Relaxed structures: Sn2GeSi5

In Sn2GeSi5, every Ge atom was replaced by C or Pb. Each began in the structure of Sn2GeSi5, and the atoms and the lattice relaxed within its symmetry.

Sn2CSi5 (Cmm2), relaxed in PBEsol (GPAW):
{"group": "Cmm2", "cell": {"a": 7.606, "b": 7.743, "c": 5.488}, "sites": [["C", "2a", 0, 0, 0.024], ["Si", "2b", 0, 0.5, 0.0399], ["Si", "4c", 0.25, 0.25, 0.467], ["Si", "4d", 0.2173, 0, 0.2265], ["Sn", "4e", 0, 0.2349, 0.7745]]}

Sn2PbSi5 (Cmm2), held on the lattice of Sn2GeSi5, relaxed in PBEsol (GPAW):
{"group": "Cmm2", "cell": {"a": 8.076, "b": 8.103, "c": 5.767}, "sites": [["Pb", "2a", 0, 0, 0.9714], ["Si", "2b", 0, 0.5, 0.9768], ["Si", "4c", 0.25, 0.25, 0.5247], ["Si", "4e", 0, 0.2666, 0.7362], ["Sn", "4d", 0.2375, 0.5, 0.265]]}
